TaNb2Ti2Ru5 (P4mm)

This crystal was derived from TaNb2Mo2Ru5 (Pmm2; itself made from NbRu by substitution) by replacing Mo by Ti.

We optimised the atoms and lattice with plane-wave PBEsol, keeping the symmetry. For comparison we relaxed it with the machine-learned potential PET-OMat-S and r2SCAN.

Computing times, on virtual CPUs of a shared Intel Xeon (Granite Rapids) server
Method | k-points | One run
PBEsol | 11×9×2 | 4 min on 1 CPU
r2SCAN | 11×9×2 | 2.6 min on 2 CPUs
PET-OMat-S | n/a | under 1 s on 1 CPU
One run is the wall time to compute the 10-atom cell from scratch, at fixed geometry with those k-points, plus any analysis of its bands, orbitals and charges, which differs between methods.

The cell's proportions changed by 30% as it relaxed. The density of states is a broadened average over interpolated bands, and can be 20% or more from the value at the Fermi level itself.

data_TaNb2Ti2Ru5
_symmetry_space_group_name_H-M 'P4mm'
_symmetry_Int_Tables_number 99
_cell_length_a 3.053
_cell_length_b 3.053
_cell_length_c 16.033
_cell_angle_alpha 90
_cell_angle_beta 90
_cell_angle_gamma 90
loop_
_atom_site_label
_atom_site_fract_x
_atom_site_fract_y
_atom_site_fract_z
Nb1 0 0 0.8003
Nb2 0 0 0.4043
Ti1 0 0 0.9972
Ti2 0 0 0.6026
Ru1 0.5 0.5 0.9062
Ru2 0.5 0.5 0.6972
Ru3 0.5 0.5 0.5106
Ru4 0.5 0.5 0.2919
Ru5 0.5 0.5 0.0941
Ta1 0 0 0.1958

At 0 K, PET-OMat-S finds no imaginary vibration in a supercell of 40 atoms.

Property | PBEsol | PET-OMat-S | r2SCAN
Formation energy (eV/atom) | −0.443 | −0.438 | −0.517
Volume per atom (Å³) | 14.94 | 15.50 | 15.23
Bulk modulus (GPa) | n/a | 215 | n/a
Density of states at E_F (states/eV per atom) | 0.78 | n/a | 0.72

It has no band gap in PBEsol, and the states at the Fermi level are mainly Ru d and Nb d.